Relaxed structures: BaLaAuSi3

In BaLaAuSi3, one Si atom in 12 (site 1 of 6) was replaced by As or Bi. All runs used one cell of 24 atoms, in which the atoms and the lattice relaxed.

BaLaAuSi3 (Amm2), relaxed in LDA (VASP):
{"group": "Amm2", "cell": {"a": 4.208, "b": 9.074, "c": 14.492}, "sites": [["Au", "2a", 0, 0, 0.1685], ["Au", "2b", 0.5, 0, 0.9131], ["Ba", "4e", 0.5, 0.2461, 0.2494], ["La", "4d", 0, 0.2496, 0.0004], ["Si", "2a", 0, 0, 0.3444], ["Si", "2a", 0, 0, 0.6603], ["Si", "2a", 0, 0, 0.8297], ["Si", "2b", 0.5, 0, 0.0785], ["Si", "2b", 0.5, 0, 0.4234], ["Si", "2b", 0.5, 0, 0.5825]]}

As substituting for Si (site 1 of 6) in BaLaAuSi3 (Amm2), 1 in 12, relaxed in r2SCAN (VASP):
24
Lattice="8.5717 0 0 0 -9.267 0 -4.2859 4.6335 -7.3921" pbc="T T T"
La 4.286 -2.313 -7.38
La 4.286 2.313 -7.38
Au -2.045 -4.633 -6.209
Au 2.045 -4.633 -6.209
Si -2.15 0 -6.245
Si 2.15 0 -6.245
Si 0 0 -5.095
Si 4.286 0 -5.089
Si 0 -4.633 -4.875
As 4.286 -4.633 -4.892
Ba 2.166 -6.943 -3.695
Ba 6.406 -6.943 -3.695
Ba 2.166 -2.324 -3.695
Ba 6.406 -2.324 -3.695
Au 0 0 -2.516
Au 4.286 0 -2.481
Si 0 -4.633 -2.335
Si 4.286 -4.633 -2.208
Si 2.119 -4.633 -1.168
Si 6.453 -4.633 -1.168
Si 2.128 0 -1.214
Si 6.443 0 -1.214
La 4.286 -6.914 -0.001
La 4.286 -2.353 -0.001

As substituting for Si (site 1 of 6) in BaLaAuSi3 (Amm2), 1 in 12, relaxed in LDA (VASP):
24
Lattice="8.4378 0 0 0 -9.0275 0 -4.2189 4.5137 -7.2941" pbc="T T T"
La 4.219 -2.255 -7.285
La 4.219 2.255 -7.285
Si -2.112 0 -6.154
Si 2.112 0 -6.154
Au -2.024 -4.514 -6.114
Au 2.024 -4.514 -6.114
Si 0 0 -5.004
Si 4.219 0 -5.001
Si 0 -4.514 -4.8
As 4.219 -4.514 -4.815
Ba 2.132 -6.77 -3.644
Ba 6.306 -6.77 -3.644
Ba 2.132 -2.257 -3.644
Ba 6.306 -2.257 -3.644
Au 0 0 -2.485
Au 4.219 0 -2.455
Si 0 -4.514 -2.329
Si 4.219 -4.514 -2.221
Si 2.087 -4.514 -1.164
Si 6.351 -4.514 -1.164
Si 2.092 0 -1.197
Si 6.346 0 -1.197
La 4.219 -6.749 -0.007
La 4.219 -2.279 -0.007

Bi substituting for Si (site 1 of 6) in BaLaAuSi3 (Amm2), 1 in 12, relaxed in r2SCAN (VASP):
24
Lattice="8.6777 0 0 0 -9.3248 0 -4.3388 4.6624 -7.4715" pbc="T T T"
La 0 -2.286 -7.469
La 0 2.286 -7.469
Au -1.941 -4.662 -6.345
Au 1.941 -4.662 -6.345
Si -2.191 0 -6.312
Si 2.191 0 -6.312
Si 0 0 -5.16
Si 4.339 0 -5.144
Bi 4.339 -4.662 -4.96
Si 0 -4.662 -4.892
Ba -2.14 -2.301 -3.714
Ba 2.14 -2.301 -3.714
Ba -2.14 2.301 -3.714
Ba 2.14 2.301 -3.714
Au 0 0 -2.481
Au 4.339 0 -2.54
Si 0 -4.662 -2.357
Si 4.339 -4.662 -2.119
Si 2.179 0 -1.252
Si 6.499 0 -1.252
Si 2.13 -4.662 -1.165
Si 6.548 -4.662 -1.165
La 0 -6.933 -0.031
La 0 -2.391 -0.031

Bi substituting for Si (site 1 of 6) in BaLaAuSi3 (Amm2), 1 in 12, relaxed in LDA (VASP):
24
Lattice="8.5417 0 0 0 -9.0671 0 -4.2709 4.5335 -7.3747" pbc="T T T"
Au -1.917 -4.534 -6.257
Au 1.917 -4.534 -6.257
Si -2.15 0 -6.215
Si 2.15 0 -6.215
Si 0 0 -5.065
Si 4.271 0 -5.056
Bi 4.271 -4.534 -4.892
Si 0 -4.534 -4.815
Ba -2.11 -2.237 -3.662
Ba 2.11 -2.237 -3.662
Ba -2.11 2.237 -3.662
Ba 2.11 2.237 -3.662
Au 0 0 -2.477
Au 4.271 0 -2.513
Si 0 -4.534 -2.345
Si 4.271 -4.534 -2.117
Si 2.096 -4.534 -1.155
Si 6.446 -4.534 -1.155
Si 2.137 0 -1.242
Si 6.404 0 -1.242
La 0 -6.756 -0.033
La 4.271 -6.77 -0.006
La 0 -2.311 -0.033
La 4.271 -2.297 -0.006
